Computed properties of SrCuZnCd2 (I-4m2)

SrCuZnCd2 was built from SrCuZnSn2 (I-4m2) by replacing Sn by Cd.

We optimised the atoms and lattice with plane-wave r2SCAN in our DFT code, keeping the symmetry. For comparison we relaxed it with the hybrid HSE06 (our DFT code), PBEsol (GPAW) and LDA+SOC (our DFT code).

Computing times, on virtual CPUs of a shared AMD EPYC server
Method | k-points | One run
r2SCAN (our DFT code) | 9×9×9 | 84 s on 1 CPU
r2SCAN (GPAW) | 9×9×9 | not given
PBEsol (GPAW) | 9×9×9 | not given
LDA+SOC (our DFT code) | 9×9×9 | 1.8 min on 1 CPU
r2SCAN+SOC (our DFT code) | 9×9×9 | 2.7 min on 1 CPU
HSE06 (our DFT code) | 7×7×7 | 69 s on 6 CPUs
One run is the wall time to compute the 5-atom cell from scratch, at fixed geometry with those k-points, plus any analysis of its bands, orbitals and charges, which differs between methods.

A machine-learned potential finds that this structure, once disturbed, distorts and gains at least 62 meV per atom. HSE06 tends to make a metal's bands too wide and its moments too large, so a GGA is often nearer to measurement. The density of states is a broadened average over interpolated bands, and can be 20% or more from the value at the Fermi level itself.

Property | Method and value
Formation energy (eV/atom) | r2SCAN gives −0.129, HSE06 gives −0.124, PBEsol gives −0.106, LDA+SOC gives −0.117
Volume per atom (Å³) | r2SCAN gives 23.05, HSE06 gives 23.96, PBEsol gives 22.34, LDA+SOC gives 21.32
Density of states at E_F (states/eV per atom) | r2SCAN gives 0.46, HSE06 gives 0.38, PBEsol gives 0.48, LDA+SOC gives 0.47
Highest phonon at Γ (cm⁻¹) | HSE06 gives 169

It has no band gap in r2SCAN. It has none in HSE06 either. GAM in the program VASP disagrees on the formation energy, giving 0.147 eV/atom.

At 0 K, HSE06 finds it unstable, with imaginary vibration at the zone centre (down to 32i cm⁻¹).

The crystal is tetragonal (I-4m2). Its primitive cell in extended XYZ format, in Å:
5
Lattice="-4.7495 0 0 0 4.7495 0 2.3747 -2.3747 -5.1087" pbc="T T T"
Cu 0 2.375 -2.554
Zn -2.375 0 -2.554
Sr 0 0 0
Cd -2.375 2.375 -1.403
Cd 0 0 -3.706